Relaxed structures: H8Mn4P4SO19

A second S atom was put on O sites at different distances from the first, in S-doped H2MnPO5. All runs used one cell of 36 atoms, in which the atoms and the lattice relaxed.

H8Mn4P4SO19 (P1), spin-polarized, not the ground state, relaxed in PBEsol:
36
Lattice="-6.815 0.0548 0.0209 0.0619 -7.7113 -0.0298 0.6024 3.8773 6.9721" pbc="T T T"
Mn -1.677 -5.759 0.055
O -3.368 -6.199 0.726
O -6.732 -2.386 0.663
O -5.183 -0.28 1.033
O -1.757 -4.161 1.097
H -3.223 -3.624 1.347
H 0.045 0.204 1.454
O -4.025 -3.072 1.625
P -0.613 -3.296 1.716
P -4.12 0.582 1.773
O -0.692 0.791 1.794
H -4.752 -3.687 1.935
H -1.465 0.212 2.08
O -6.341 -4.169 2.36
O -2.995 -0.3 2.402
O -1.275 -2.376 2.752
O -4.843 1.421 2.843
Mn -2.992 -1.914 3.44
Mn 0.36 -5.745 3.48
S -5.202 -1.674 3.836
O -1.299 -5.18 4.14
O -3.089 -3.464 4.56
O 0.112 0.519 4.759
H -4.667 -3.983 4.908
H -1.398 -0.137 4.967
O -5.408 -4.583 5.229
P -1.992 -4.336 5.225
O -2.122 -0.785 5.224
P -5.616 -0.39 5.338
H -2.914 -0.242 5.53
H -6.149 -3.993 5.56
O -4.383 0.399 5.843
O -0.916 -3.456 5.927
O -2.748 2.455 6.28
O -6.211 -1.245 6.469
Mn -4.439 1.997 6.964

H4Mn2P2SO9 (P1), close pair, spin-polarized, not the ground state, relaxed in PBEsol:
36
Lattice="-6.8717 0.0005 0.0438 -0.0006 -7.7468 0.0001 0.6157 3.8733 7.0329" pbc="T T T"
Mn -1.782 -5.829 0.102
O -6.76 -2.494 0.718
O -3.493 -6.241 0.83
O -1.779 -4.186 1.089
O -5.237 -0.336 1.067
H -3.269 -3.68 1.346
O -4.092 -3.149 1.605
H -0.055 0.096 1.615
P -0.646 -3.316 1.737
P -4.2 0.557 1.812
H -4.791 -3.777 1.934
O -0.754 0.724 1.944
H -1.577 0.193 2.203
O -6.481 -4.209 2.526
O -3.067 -0.313 2.46
O -1.354 -2.368 2.719
O -4.957 1.379 2.875
Mn -3.064 -1.956 3.447
Mn 0.254 -5.771 3.563
S -5.27 -1.656 3.763
O -1.411 -5.253 4.241
O -3.188 -3.503 4.581
O 0.114 0.499 4.855
H -4.822 -4.037 4.971
H -1.356 -0.244 5.032
O -5.551 -4.634 5.313
P -2.116 -4.372 5.291
O -2.115 -0.851 5.291
P -5.551 -0.387 5.313
H -2.874 -0.244 5.55
H -6.281 -4.037 5.655
O -4.345 0.499 5.728
O -1.044 -3.504 6.002
O -2.82 2.493 6.342
S -5.833 -1.656 6.862
Mn -4.485 1.976 7.02

H4Mn2P2SO9 (P1), middle pair, spin-polarized, not the ground state, relaxed in PBEsol:
36
Lattice="-7.1289 0.0555 -0.0871 0.0662 -7.5629 -0.0699 0.7422 3.839 7.1366" pbc="T T T"
Mn -1.696 -5.698 0.059
O -6.986 -2.306 0.57
O -3.454 -6.03 0.659
O -5.342 -0.241 0.951
O -1.706 -4.114 1.117
H -3.348 -3.6 1.248
O -4.145 -3.062 1.529
H 0.142 0.187 1.504
P -0.577 -3.22 1.717
P -4.261 0.591 1.707
H -4.849 -3.69 1.839
O -0.626 0.73 1.845
H -1.343 0.1 2.124
O -6.616 -4.053 2.304
O -3.149 -0.318 2.305
O -1.282 -2.263 2.689
O -5.005 1.441 2.76
Mn -3.046 -1.907 3.344
Mn -6.623 -5.564 3.441
S -5.261 -1.713 3.886
O -1.206 -5.163 4.275
O -2.994 -3.389 4.518
O 0.387 0.526 4.813
H -5.152 -3.648 4.935
H -1.76 0.664 4.902
S -2.042 -0.634 5.229
O -5.652 -4.44 5.282
P -1.98 -4.264 5.274
P -5.765 -0.41 5.366
H 0.634 -4.091 5.742
H -3.287 -0.285 5.771
O -4.589 0.385 5.991
O -0.918 -3.441 6.07
O -2.846 2.401 6.312
O 0.722 -1.339 6.541
Mn -4.548 2.016 7.023

H4Mn2P2SO9 (P1), far pair, spin-polarized, not the ground state, relaxed in PBEsol:
36
Lattice="-7.017 0.0537 -0.0702 0.0626 -7.6754 -0.0081 0.7144 3.8396 7.1359" pbc="T T T"
Mn -1.769 -5.664 0
O -6.853 -2.349 0.667
O -3.397 -6.145 0.817
O -5.155 -0.319 0.958
O -1.741 -4.089 1.095
H -3.283 -3.609 1.345
H -6.658 -0.035 1.313
O -4.108 -3.083 1.594
P -0.601 -3.255 1.775
P -4.198 0.584 1.788
S -0.656 0.765 1.797
H -4.82 -3.709 1.896
H -1.704 -0.077 2.148
O -6.538 -4.112 2.374
O -3.163 -0.339 2.5
O -1.325 -2.352 2.79
O -4.973 1.426 2.811
Mn -3.071 -1.948 3.507
Mn -6.566 -5.599 3.57
S -5.298 -1.703 3.894
O -1.245 -5.137 4.267
O -3.124 -3.481 4.631
O 0.233 0.569 4.887
H -1.417 -0.106 5.019
H -4.786 -3.926 5.052
P -2.007 -4.316 5.32
O -2.137 -0.747 5.281
O -5.508 -4.541 5.372
P -5.73 -0.374 5.367
H -2.931 -0.202 5.563
H -6.259 -3.968 5.691
O -4.476 0.366 5.909
O -0.976 -3.398 6.029
O -2.766 2.388 6.308
O 0.631 -1.279 6.532
Mn -4.437 1.93 7.06

H2MnPO5 (P-1), spin-polarized, relaxed in PBEsol:
{"group": "P-1", "cell": {"a": 5.101, "b": 5.101, "c": 7.39, "alpha": 104.02, "beta": 104.02, "gamma": 96.98}, "sites": [["H", "2i", 0.067, 0.1203, 0.2043], ["H", "2i", 0.1202, 0.067, 0.7044], ["Mn", "1d", 0.5, 0, 0], ["Mn", "1g", 0, 0.5, 0.5], ["O", "2i", 0.1033, 0.8967, 0.75], ["O", "2i", 0.2554, 0.3425, 0.6566], ["O", "2i", 0.2748, 0.6512, 0.4046], ["O", "2i", 0.3425, 0.2555, 0.1565], ["O", "2i", 0.3488, 0.7253, 0.0955], ["P", "2i", 0.4279, 0.5721, 0.25]]}
